Relaxed structures: Zr6InAl

In Zr6InAl, every Al atom was replaced by Si, Zn or Ga. Each began in the structure of Zr6InAl, and the atoms and the lattice relaxed within its symmetry.

Zr6InAl (Pm-3), relaxed in rev-vdW-DF2 (VASP):
{"group": "Pm-3", "cell": {"a": 5.562}, "sites": [["Al", "1b", 0.5, 0.5, 0.5], ["In", "1a", 0, 0, 0], ["Zr", "6f", 0, 0.5, 0.2526]]}

Zr6InAl (Pm-3), relaxed in rSCAN (VASP):
{"group": "Pm-3", "cell": {"a": 5.589}, "sites": [["Al", "1b", 0.5, 0.5, 0.5], ["In", "1a", 0, 0, 0], ["Zr", "6f", 0, 0.5, 0.2527]]}

Zr6InAl (Pm-3), relaxed in mBEEF (VASP):
{"group": "Pm-3", "cell": {"a": 5.568}, "sites": [["Al", "1b", 0.5, 0.5, 0.5], ["In", "1a", 0, 0, 0], ["Zr", "6f", 0, 0.5, 0.2524]]}

Zr6InSi (Pm-3), relaxed in PBEsol (our DFT code):
{"group": "Pm-3", "cell": {"a": 5.478}, "sites": [["In", "1a", 0, 0, 0], ["Si", "1b", 0.5, 0.5, 0.5], ["Zr", "6f", 0, 0.5, 0.2541]]}

Zr6InSi (Pm-3), relaxed in rev-vdW-DF2 (VASP):
{"group": "Pm-3", "cell": {"a": 5.515}, "sites": [["In", "1a", 0, 0, 0], ["Si", "1b", 0.5, 0.5, 0.5], ["Zr", "6f", 0, 0.5, 0.2537]]}

Zr6InSi (Pm-3), relaxed in rSCAN (VASP):
{"group": "Pm-3", "cell": {"a": 5.54}, "sites": [["In", "1a", 0, 0, 0], ["Si", "1b", 0.5, 0.5, 0.5], ["Zr", "6f", 0, 0.5, 0.2536]]}

Zr6InSi (Pm-3), relaxed in HSE06 (our DFT code):
{"group": "Pm-3", "cell": {"a": 5.536}, "sites": [["In", "1a", 0, 0, 0], ["Si", "1b", 0.5, 0.5, 0.5], ["Zr", "6f", 0, 0.5, 0.2531]]}

Zr6InZn (Pm-3), relaxed in PBEsol (our DFT code):
{"group": "Pm-3", "cell": {"a": 5.498}, "sites": [["In", "1a", 0, 0, 0], ["Zn", "1b", 0.5, 0.5, 0.5], ["Zr", "6f", 0, 0.5, 0.2535]]}

Zr6InZn (Pm-3), relaxed in rev-vdW-DF2 (VASP):
{"group": "Pm-3", "cell": {"a": 5.536}, "sites": [["In", "1a", 0, 0, 0], ["Zn", "1b", 0.5, 0.5, 0.5], ["Zr", "6f", 0, 0.5, 0.2532]]}

Zr6InZn (Pm-3), relaxed in rSCAN (VASP):
{"group": "Pm-3", "cell": {"a": 5.562}, "sites": [["In", "1a", 0, 0, 0], ["Zn", "1b", 0.5, 0.5, 0.5], ["Zr", "6f", 0, 0.5, 0.2535]]}

Zr6InZn (Pm-3), relaxed in HSE06 (our DFT code):
{"group": "Pm-3", "cell": {"a": 5.569}, "sites": [["In", "1a", 0, 0, 0], ["Zn", "1b", 0.5, 0.5, 0.5], ["Zr", "6f", 0, 0.5, 0.2532]]}

Zr6InGa (Pm-3), relaxed in PBEsol (our DFT code):
{"group": "Pm-3", "cell": {"a": 5.506}, "sites": [["Ga", "1b", 0.5, 0.5, 0.5], ["In", "1a", 0, 0, 0], ["Zr", "6f", 0, 0.5, 0.2531]]}

Zr6InGa (Pm-3), relaxed in rev-vdW-DF2 (VASP):
{"group": "Pm-3", "cell": {"a": 5.542}, "sites": [["Ga", "1b", 0.5, 0.5, 0.5], ["In", "1a", 0, 0, 0], ["Zr", "6f", 0, 0.5, 0.2529]]}

Zr6InGa (Pm-3), relaxed in rSCAN (VASP):
{"group": "Pm-3", "cell": {"a": 5.569}, "sites": [["Ga", "1b", 0.5, 0.5, 0.5], ["In", "1a", 0, 0, 0], ["Zr", "6f", 0, 0.5, 0.253]]}

Zr6InGa (Pm-3), relaxed in mBEEF (VASP):
{"group": "Pm-3", "cell": {"a": 5.55}, "sites": [["Ga", "1b", 0.5, 0.5, 0.5], ["In", "1a", 0, 0, 0], ["Zr", "6f", 0, 0.5, 0.2527]]}

Zr6InGa (Pm-3), relaxed in HSE06 (our DFT code):
{"group": "Pm-3", "cell": {"a": 5.57}, "sites": [["Ga", "1b", 0.5, 0.5, 0.5], ["In", "1a", 0, 0, 0], ["Zr", "6f", 0, 0.5, 0.2529]]}
